Relaxed structures: KNbO3

The crystal structure of KNbO3 was changed from P4mm to Pm, Pm-3m or R3m. The composition was held, and the atoms and the lattice relaxed within each structure's symmetry.

KNbO3 (P4mm), relaxed in MS2 (VASP):
{"group": "P4mm", "cell": {"a": 4.018, "c": 4.099}, "sites": [["K", "1b", 0.5, 0.5, 0.4978], ["Nb", "1a", 0, 0, 0.0128], ["O", "1a", 0, 0, 0.4733], ["O", "2c", 0, 0.5, 0.9754]]}

KNbO3 (Amm2), relaxed in MS2 (VASP):
{"group": "Amm2", "cell": {"a": 4.012, "b": 5.74, "c": 5.758}, "sites": [["K", "2a", 0, 0, 0.1155], ["Nb", "2b", 0.5, 0, 0.6276], ["O", "2a", 0, 0, 0.5959], ["O", "4e", 0.5, 0.2484, 0.8482]]}

KNbO3 (Pm-3m), unstable to distortion according to a learned potential, relaxed in PBEsol (VASP):
{"group": "Pm-3m", "cell": {"a": 3.986}, "sites": [["K", "1a", 0, 0, 0], ["Nb", "1b", 0.5, 0.5, 0.5], ["O", "3c", 0, 0.5, 0.5]]}

KNbO3 (Pm-3m), unstable to distortion according to a learned potential, relaxed in MS2 (VASP):
{"group": "Pm-3m", "cell": {"a": 4.033}, "sites": [["K", "1a", 0, 0, 0], ["Nb", "1b", 0.5, 0.5, 0.5], ["O", "3c", 0, 0.5, 0.5]]}

KNbO3 (R3m), relaxed in MS2 (VASP):
{"group": "R3m", "cell": {"a": 5.719, "c": 7.023}, "sites": [["K", "3a", 0, 0, 0.9855], ["Nb", "3a", 0, 0, 0.4958], ["O", "9b", 0.167, 0.3339, 0.3041]]}
